Magnetic moments of CsGdGeS4 (P212121)

The starting structure is that of CsTbSiS4 (P212121), with Tb replaced by Gd, and Si replaced by Ge.

Method
VASP relaxed the atoms and the lattice in PBE+U, with PBE PAW potentials (S, Ge_d, Cs_sv, Gd), a 520 eV cutoff, Gaussian smearing of 0.05 eV, U = 6 eV on Gd f and 4×3×1 k-points along the computed cell's own vectors. The spins are collinear and spin–orbit coupling is left out, so no moment has an orbital part. An atom's moment is the part within a sphere round it, so the atoms' moments needn't add up to the cell's. In a test, a search of spin orders like the one below ended with antiparallel spins for three in four known antiferromagnets, and with parallel ones for seven in eight ferromagnets.

Computing times, on virtual CPUs of a shared Intel Xeon server
Method | k-points | Work | Runs | Total CPU time
PBE+U (VASP) | 4×3×1 | 1 cell of 28 atoms, relaxed | 4 | 7.5 h
A total includes any relaxation, mostly from another method's geometry, and further runs for band edges, spin states, other properties or references, whose cells and meshes can differ.

The PBE+U formation energy is against the pure elements, each relaxed by the same method. It includes the fitted corrections of Wang et al. (2021) that the Materials Project uses: −0.503 eV for each S. In a test on known compounds, such values lay typically 0.05 eV per atom from measured enthalpies, and over 0.18 in one case of ten. It doesn't show whether the crystal is stable against other compounds.

Results
Property | Method and value
Net spin moment of the 28-atom cell | PBE+U gives 28.00 μB
Formation energy | PBE+U gives −1.558 eV/atom
Volume | PBE+U gives 29.20 Å³ per atom

In PBE+U the state given has parallel spins, and a gap at the computed k-points. Its spins started with sizes of 7 μB on Gd. The crystal was first relaxed from a start with parallel spins, and two other patterns of signs were then tried at that geometry. The first state is the one given. The nearest other had antiparallel spins that cancel, and lay within 1 meV per atom of Gd of it, above or below. So small a difference leaves the true order open. The relaxation kept the symmetry of the atoms and their starting spins. Any distortions of under 0.02 Å were then averaged out.

Structure
The crystal is orthorhombic (P212121). Its 28-atom cell in fractional coordinates:
a, b, c = 6.588, 6.851, 18.112 Å; α, β, γ = 90°, 90°, 90°
S 0.0603 0.5092 0.0952
S 0.4397 0.4908 0.5952
S 0.5603 0.9908 0.9048
S 0.9397 0.0092 0.4048
S 0.5957 0.414 0.7815
S 0.9043 0.586 0.2815
S 0.0957 0.086 0.2185
S 0.4043 0.914 0.7185
S 0.5618 0.7482 0.1482
S 0.9382 0.2518 0.6482
S 0.0618 0.7518 0.8518
S 0.4382 0.2482 0.3518
S 0.6 0.2456 0.1578
S 0.9 0.7544 0.6578
S 0.1 0.2544 0.8422
S 0.4 0.7456 0.3422
Ge 0.7925 0.5141 0.1686
Ge 0.7075 0.4859 0.6686
Ge 0.2925 0.9859 0.8314
Ge 0.2075 0.0141 0.3314
Cs 0.4785 0.4966 0.9675
Cs 0.0215 0.5034 0.4675
Cs 0.9785 0.0034 0.0325
Cs 0.5215 0.9966 0.5325
Gd 0.2926 0.4775 0.2274
Gd 0.2074 0.5225 0.7274
Gd 0.7926 0.0225 0.7726
Gd 0.7074 0.9775 0.2726

Spin moments in μB, in the same order of atoms:
PBE+U: −0.01 −0.01 −0.01 −0.01 −0.02 −0.02 −0.02 −0.02 −0.02 −0.02 −0.02 −0.02 −0.02 −0.02 −0.02 −0.02 0.00 0.00 0.00 0.00 0.00 0.00 0.00 0.00 6.87 6.87 6.87 6.87